Relaxed structures: ScPb2TaO6

Biaxial strain was applied to ScPb2TaO6 in the (001) plane. Positive strain is tensile. Indices refer to the conventional cell of the ordered crystal (Pmm2). The atoms and the rest of the lattice relaxed, so that the only stress is the imposed one.

ScPb2TaO6 (Pmm2), unstable to distortion according to a learned potential, relaxed in PBEsol (VASP):
{"group": "Pmm2", "cell": {"a": 4.032, "b": 5.769, "c": 5.844}, "sites": [["O", "1c", 0.5, 0, 0.5617], ["O", "1d", 0.5, 0.5, 0.0366], ["O", "2g", 0, 0.2491, 0.7993], ["O", "2g", 0, 0.2721, 0.2823], ["Pb", "1c", 0.5, 0, 0.9539], ["Pb", "1d", 0.5, 0.5, 0.4753], ["Sc", "1a", 0, 0, 0.5049], ["Ta", "1b", 0, 0.5, 0.0183]]}

ScPb2TaO6 (Pmm2), -2% biaxial strain in the (001) plane, relaxed in PBEsol (VASP):
{"group": "Pmm2", "cell": {"a": 3.951, "b": 5.653, "c": 5.946}, "sites": [["O", "1c", 0.5, 0, 0.5667], ["O", "1d", 0.5, 0.5, 0.0396], ["O", "2g", 0, 0.2493, 0.7985], ["O", "2g", 0, 0.2692, 0.2797], ["Pb", "1c", 0.5, 0, 0.9541], ["Pb", "1d", 0.5, 0.5, 0.475], ["Sc", "1a", 0, 0, 0.5042], ["Ta", "1b", 0, 0.5, 0.0179]]}

ScPb2TaO6 (Pmm2), -1% biaxial strain in the (001) plane, relaxed in PBEsol (VASP):
{"group": "Pmm2", "cell": {"a": 3.991, "b": 5.711, "c": 5.894}, "sites": [["O", "1c", 0.5, 0, 0.5641], ["O", "1d", 0.5, 0.5, 0.0378], ["O", "2g", 0, 0.2491, 0.7989], ["O", "2g", 0, 0.2707, 0.281], ["Pb", "1c", 0.5, 0, 0.9541], ["Pb", "1d", 0.5, 0.5, 0.4753], ["Sc", "1a", 0, 0, 0.5046], ["Ta", "1b", 0, 0.5, 0.0182]]}

ScPb2TaO6 (Pmm2), +1% biaxial strain in the (001) plane, relaxed in PBEsol (VASP):
{"group": "Pmm2", "cell": {"a": 4.072, "b": 5.826, "c": 5.796}, "sites": [["O", "1c", 0.5, 0, 0.5593], ["O", "1d", 0.5, 0.5, 0.0357], ["O", "2g", 0, 0.2492, 0.7997], ["O", "2g", 0, 0.2734, 0.2836], ["Pb", "1c", 0.5, 0, 0.9537], ["Pb", "1d", 0.5, 0.5, 0.4752], ["Sc", "1a", 0, 0, 0.5049], ["Ta", "1b", 0, 0.5, 0.0185]]}

ScPb2TaO6 (Pmm2), +2% biaxial strain in the (001) plane, relaxed in PBEsol (VASP):
{"group": "Pmm2", "cell": {"a": 4.112, "b": 5.884, "c": 5.75}, "sites": [["O", "1c", 0.5, 0, 0.5571], ["O", "1d", 0.5, 0.5, 0.0351], ["O", "2g", 0, 0.2494, 0.8001], ["O", "2g", 0, 0.2747, 0.2848], ["Pb", "1c", 0.5, 0, 0.9535], ["Pb", "1d", 0.5, 0.5, 0.4749], ["Sc", "1a", 0, 0, 0.5049], ["Ta", "1b", 0, 0.5, 0.0186]]}

ScPb2TaO6 (Pmm2), +2% biaxial strain in the (001) plane, other dimensions held, relaxed in PBEsol (VASP):
{"group": "Pmm2", "cell": {"a": 4.112, "b": 5.884, "c": 5.844}, "sites": [["O", "1c", 0.5, 0, 0.5584], ["O", "1d", 0.5, 0.5, 0.0389], ["O", "2g", 0, 0.2503, 0.8035], ["O", "2g", 0, 0.2744, 0.2852], ["Pb", "1c", 0.5, 0, 0.9484], ["Pb", "1d", 0.5, 0.5, 0.4687], ["Sc", "1a", 0, 0, 0.5032], ["Ta", "1b", 0, 0.5, 0.0191]]}
